Relaxed structures: RuO2

In RuO2, a fraction x of the Ru atoms was replaced by Ir. Every composition used one cell of 6 atoms with 2 of these sites, and the atoms and the lattice relaxed.

RuO2 (P42/mnm), relaxed in PBE (VASP):
{"group": "P4_2/mnm", "cell": {"a": 4.524, "c": 3.122}, "sites": [["O", "4f", 0.1944, 0.8056, 0.5], ["Ru", "2a", 0, 0, 0]]}

RuO2 (P42/mnm), relaxed in optB88-vdW (SIESTA):
{"group": "P4_2/mnm", "cell": {"a": 4.52, "c": 3.138}, "sites": [["O", "4f", 0.194, 0.806, 0.5], ["Ru", "2a", 0, 0, 0]]}

IrRuO4 (Cmmm), relaxed in LAK (VASP):
{"group": "Cmmm", "cell": {"a": 6.413, "b": 6.427, "c": 3.182}, "sites": [["Ir", "2c", 0, 0.5, 0.5], ["O", "4g", 0.1935, 0.5, 0], ["O", "4j", 0, 0.1922, 0.5], ["Ru", "2a", 0, 0, 0]]}

IrRuO4 (Cmmm), relaxed in optB88-vdW (SIESTA):
{"group": "Cmmm", "cell": {"a": 6.381, "b": 6.391, "c": 3.17}, "sites": [["Ir", "2c", 0, 0.5, 0.5], ["O", "4h", 0.1918, 0, 0.5], ["O", "4i", 0, 0.3069, 0], ["Ru", "2a", 0, 0, 0]]}

IrO2 (P42/mnm), relaxed in optB88-vdW (SIESTA):
{"group": "P4_2/mnm", "cell": {"a": 4.518, "c": 3.195}, "sites": [["Ir", "2a", 0, 0, 0], ["O", "4f", 0.1914, 0.8086, 0.5]]}
